Relaxed structures: GeC

In GeC, a fraction x of the Ge atoms was replaced by Sn. Every composition used one cell of 8 atoms with 4 of these sites, and the atoms and the lattice relaxed.

GeC (P42/mnm), relaxed in BLYP (VASP):
{"group": "P4_2/mnm", "cell": {"a": 5.725, "c": 3.3}, "sites": [["C", "4g", 0.1806, 0.8194, 0], ["Ge", "4f", 0.179, 0.179, 0]]}

GeC (P42/mnm), relaxed in SOGGA11 (VASP):
{"group": "P4_2/mnm", "cell": {"a": 5.558, "c": 3.222}, "sites": [["C", "4g", 0.1813, 0.8187, 0], ["Ge", "4f", 0.1803, 0.1803, 0]]}

GeC (P42/mnm), relaxed in AM05 (SIESTA):
{"group": "P4_2/mnm", "cell": {"a": 5.603, "c": 3.242}, "sites": [["C", "4g", 0.1811, 0.8189, 0], ["Ge", "4f", 0.1789, 0.1789, 0]]}

SnGe3C4 (Amm2), relaxed in r2SCAN (our DFT code):
{"group": "Amm2", "cell": {"a": 3.303, "b": 7.996, "c": 8.211}, "sites": [["C", "2b", 0.5, 0, 0.336], ["C", "2b", 0.5, 0, 0.683], ["C", "4d", 0, 0.1877, 0.989], ["Ge", "2a", 0, 0, 0.8192], ["Ge", "4e", 0.5, 0.1767, 0.5011], ["Sn", "2a", 0, 0, 0.1815]]}

SnGe3C4 (Amm2), relaxed in PBEsol (our DFT code):
{"group": "Amm2", "cell": {"a": 3.3, "b": 7.985, "c": 8.202}, "sites": [["C", "2b", 0.5, 0, 0.336], ["C", "2b", 0.5, 0, 0.6829], ["C", "4d", 0, 0.1874, 0.989], ["Ge", "2a", 0, 0, 0.8191], ["Ge", "4e", 0.5, 0.177, 0.5013], ["Sn", "2a", 0, 0, 0.1815]]}

SnGe3C4 (Amm2), relaxed in SOGGA11 (VASP):
{"group": "Amm2", "cell": {"a": 3.304, "b": 7.964, "c": 8.195}, "sites": [["C", "2b", 0.5, 0, 0.3366], ["C", "2b", 0.5, 0, 0.6831], ["C", "4d", 0, 0.1873, 0.9883], ["Ge", "2a", 0, 0, 0.8174], ["Ge", "4e", 0.5, 0.1784, 0.5015], ["Sn", "2a", 0, 0, 0.1832]]}

SnGeC2 (Cmmm), relaxed in r2SCAN (our DFT code):
{"group": "Cmmm", "cell": {"a": 8.098, "b": 8.531, "c": 3.381}, "sites": [["C", "4g", 0.1941, 0, 0], ["C", "4j", 0, 0.3337, 0.5], ["Ge", "4h", 0.1738, 0.5, 0.5], ["Sn", "4i", 0, 0.1839, 0]]}

SnGeC2 (Cmmm), relaxed in PBEsol (our DFT code):
{"group": "Cmmm", "cell": {"a": 8.08, "b": 8.519, "c": 3.376}, "sites": [["C", "4g", 0.1937, 0, 0], ["C", "4j", 0, 0.3337, 0.5], ["Ge", "4h", 0.1743, 0.5, 0.5], ["Sn", "4i", 0, 0.1839, 0]]}

SnGeC2 (Cmmm), relaxed in BLYP (VASP):
{"group": "Cmmm", "cell": {"a": 8.335, "b": 8.744, "c": 3.466}, "sites": [["C", "4g", 0.1927, 0, 0], ["C", "4j", 0, 0.3344, 0.5], ["Ge", "4h", 0.1742, 0.5, 0.5], ["Sn", "4i", 0, 0.1843, 0]]}

SnGeC2 (Cmmm), relaxed in SOGGA11 (VASP):
{"group": "Cmmm", "cell": {"a": 8.045, "b": 8.524, "c": 3.382}, "sites": [["C", "4g", 0.1938, 0, 0], ["C", "4j", 0, 0.3338, 0.5], ["Ge", "4h", 0.1754, 0.5, 0.5], ["Sn", "4i", 0, 0.1856, 0]]}

SnGeC2 (Cmmm), relaxed in r2SCAN+D3(BJ) (our DFT code):
{"group": "Cmmm", "cell": {"a": 8.067, "b": 8.505, "c": 3.372}, "sites": [["C", "4g", 0.1942, 0, 0], ["C", "4j", 0, 0.3336, 0.5], ["Ge", "4h", 0.1739, 0.5, 0.5], ["Sn", "4i", 0, 0.1839, 0]]}

SnGeC2 (Cmmm), relaxed in AM05 (SIESTA):
{"group": "Cmmm", "cell": {"a": 8.144, "b": 8.576, "c": 3.4}, "sites": [["C", "4g", 0.1928, 0, 0], ["C", "4j", 0, 0.3339, 0.5], ["Ge", "4h", 0.1746, 0.5, 0.5], ["Sn", "4i", 0, 0.1843, 0]]}

Sn3GeC4 (Amm2), relaxed in r2SCAN (our DFT code):
{"group": "Amm2", "cell": {"a": 3.478, "b": 8.611, "c": 8.4}, "sites": [["C", "2a", 0, 0, 0.1772], ["C", "2a", 0, 0, 0.8048], ["C", "4e", 0.5, 0.1728, 0.5123], ["Ge", "2b", 0.5, 0, 0.676], ["Sn", "2b", 0.5, 0, 0.3215], ["Sn", "4d", 0, 0.1829, 0.9979]]}

Sn3GeC4 (Amm2), relaxed in PBEsol (our DFT code):
{"group": "Amm2", "cell": {"a": 3.471, "b": 8.594, "c": 8.378}, "sites": [["C", "2a", 0, 0, 0.1769], ["C", "2a", 0, 0, 0.805], ["C", "4e", 0.5, 0.1727, 0.5124], ["Ge", "2b", 0.5, 0, 0.6765], ["Sn", "2b", 0.5, 0, 0.3214], ["Sn", "4d", 0, 0.183, 0.9977]]}

Sn3GeC4 (Amm2), relaxed in SOGGA11 (VASP):
{"group": "Amm2", "cell": {"a": 3.479, "b": 8.59, "c": 8.346}, "sites": [["C", "2a", 0, 0, 0.1769], ["C", "2a", 0, 0, 0.8043], ["C", "4e", 0.5, 0.1729, 0.5132], ["Ge", "2b", 0.5, 0, 0.6771], ["Sn", "2b", 0.5, 0, 0.3202], ["Sn", "4d", 0, 0.1844, 0.9975]]}

SnC (P42/mnm), relaxed in SOGGA11 (VASP):
{"group": "P4_2/mnm", "cell": {"a": 6.12, "c": 3.568}, "sites": [["C", "4g", 0.1791, 0.8209, 0], ["Sn", "4f", 0.1827, 0.1827, 0]]}

SnC (P42/mnm), relaxed in r2SCAN+D3(BJ) (our DFT code):
{"group": "P4_2/mnm", "cell": {"a": 6.126, "c": 3.557}, "sites": [["C", "4g", 0.1795, 0.8205, 0], ["Sn", "4f", 0.181, 0.181, 0]]}

SnC (P42/mnm), relaxed in AM05 (SIESTA):
{"group": "P4_2/mnm", "cell": {"a": 6.188, "c": 3.582}, "sites": [["C", "4g", 0.1786, 0.8214, 0], ["Sn", "4f", 0.1812, 0.1812, 0]]}
